SnHgSe2 (Pmmn)

SnHgSe2 was derived from SnZnSe2 (Pmn21; itself made from InS by substitution) by replacing Zn by Hg.

Method
r2SCAN+rVV10: meta-GGA DFT (VASP), gave the structure
rVV10: plane-wave DFT (VASP), relaxed for itself
LDA: plane-wave DFT (GPAW), at the r2SCAN+rVV10 geometry

Computing times, on virtual CPUs of a shared AMD EPYC server
Method | k-points | One run
r2SCAN+rVV10 (VASP) | 10×4×10 | not given
rVV10 (VASP) | 10×4×10 | not given
LDA (GPAW) | 10×4×10 | 3.5 min on 4 CPUs
r2SCAN (VASP) | 10×4×10 | not given
HSE06 (our DFT code) | 10×4×10 | not given
sX-LDA (VASP) | 5×2×5 | not given
One run is the wall time to compute the 8-atom cell from scratch, at fixed geometry with those k-points, plus any analysis of its bands, orbitals and charges, which differs between methods.

A machine-learned potential finds that this structure, once disturbed, distorts and gains at least 82 meV per atom. Optical values are for the mean permittivity over polarisations, from direct transitions, broadened by 0.1 eV or more, and lack excitons, local fields and phonons. They have a k-mesh of their own (14×6×14), which can leave them a few per cent off. In tests on known crystals, the index and extinction at 193 nm were typically 0.1 off, and at times 0.6. The density of states is a broadened average over interpolated bands, and can be 20% or more from the value at the Fermi level itself.

Properties
Property | Method and value
Formation energy (eV/atom) | r2SCAN+rVV10 gives −0.200, rVV10 gives −0.163
Volume per atom (Å³) | r2SCAN+rVV10 gives 28.05, rVV10 gives 29.20
Reflectance at 589 nm (%) | r2SCAN+rVV10 gives 46.3, rVV10 gives 56.1, LDA gives 56.2
Refractive index at 589 nm | r2SCAN+rVV10 gives 4.60, rVV10 gives 4.21, LDA gives 4.20
Extinction coefficient at 193 nm | r2SCAN+rVV10 gives 1.87, rVV10 gives 1.57, LDA gives 1.81
Density of states at E_F (states/eV per atom) | r2SCAN+rVV10 gives 0.04, rVV10 gives 0.09, LDA gives 0.06

It has no band gap in r2SCAN+rVV10.

Stability
At 0 K, rVV10 finds it unstable, with imaginary vibration at the zone centre (down to 57i cm⁻¹).

Structure
{"space_group": "Pmmn (No. 59, origin choice 1)", "abc_angstrom": [4.289, 4.355, 12.018], "angles": [90, 90, 90], "sites": [["Hg", "2b", 0.5, 0, 0.4912], ["Se", "2b", 0.5, 0, 0.1067], ["Se", "2a", 0, 0, 0.6446], ["Sn", "2b", 0, 0.5, 0.1182]]}